Relaxed structures: LiPt2Sn

Biaxial strain was applied to LiPt2Sn in the (0001) plane. Positive strain is tensile. Indices refer to the conventional cell of the ordered crystal (P63/mmc). The atoms and the rest of the lattice relaxed, so that the only stress is the imposed one.

LiPt2Sn (P63/mmc), relaxed in r2SCAN (VASP):
{"group": "P6_3/mmc", "cell": {"a": 4.466, "c": 8.169}, "sites": [["Li", "2c", "1/3", "2/3", 0.25], ["Pt", "4f", "1/3", "2/3", 0.5844], ["Sn", "2a", 0, 0, 0]]}

LiPt2Sn (P63/mmc), -0.75% biaxial strain in the (0001) plane, relaxed in r2SCAN (VASP):
{"group": "P6_3/mmc", "cell": {"a": 4.432, "c": 8.243}, "sites": [["Li", "2c", "1/3", "2/3", 0.25], ["Pt", "4f", "1/3", "2/3", 0.5867], ["Sn", "2a", 0, 0, 0]]}

LiPt2Sn (P63/mmc), -0.75% biaxial strain in the (0001) plane, relaxed in PBE (VASP):
{"group": "P6_3/mmc", "cell": {"a": 4.472, "c": 8.294}, "sites": [["Li", "2c", "1/3", "2/3", 0.25], ["Pt", "4f", "1/3", "2/3", 0.5867], ["Sn", "2a", 0, 0, 0]]}

LiPt2Sn (P63/mmc), +0.75% biaxial strain in the (0001) plane, relaxed in r2SCAN (VASP):
{"group": "P6_3/mmc", "cell": {"a": 4.499, "c": 8.1}, "sites": [["Li", "2c", "1/3", "2/3", 0.25], ["Pt", "4f", "1/3", "2/3", 0.5821], ["Sn", "2a", 0, 0, 0]]}

LiPt2Sn (P63/mmc), +0.75% biaxial strain in the (0001) plane, relaxed in PBE (VASP):
{"group": "P6_3/mmc", "cell": {"a": 4.54, "c": 8.15}, "sites": [["Li", "2c", "1/3", "2/3", 0.25], ["Pt", "4f", "1/3", "2/3", 0.5821], ["Sn", "2a", 0, 0, 0]]}

LiPt2Sn (P63/mmc), +1.5% biaxial strain in the (0001) plane, relaxed in r2SCAN (VASP):
{"group": "P6_3/mmc", "cell": {"a": 4.533, "c": 8.036}, "sites": [["Li", "2c", "1/3", "2/3", 0.25], ["Pt", "4f", "1/3", "2/3", 0.5795], ["Sn", "2a", 0, 0, 0]]}

LiPt2Sn (P63/mmc), +1.5% biaxial strain in the (0001) plane, relaxed in PBE (VASP):
{"group": "P6_3/mmc", "cell": {"a": 4.574, "c": 8.087}, "sites": [["Li", "2c", "1/3", "2/3", 0.25], ["Pt", "4f", "1/3", "2/3", 0.5798], ["Sn", "2a", 0, 0, 0]]}

LiPt2Sn (P63/mmc), +1.5% biaxial strain in the (0001) plane, other dimensions held, relaxed in r2SCAN (VASP):
{"group": "P6_3/mmc", "cell": {"a": 4.533, "c": 8.169}, "sites": [["Li", "2c", "1/3", "2/3", 0.25], ["Pt", "4f", "1/3", "2/3", 0.5813], ["Sn", "2a", 0, 0, 0]]}

LiPt2Sn (P63/mmc), +1.5% biaxial strain in the (0001) plane, other dimensions held, relaxed in PBE (VASP):
{"group": "P6_3/mmc", "cell": {"a": 4.574, "c": 8.218}, "sites": [["Li", "2c", "1/3", "2/3", 0.25], ["Pt", "4f", "1/3", "2/3", 0.5815], ["Sn", "2a", 0, 0, 0]]}
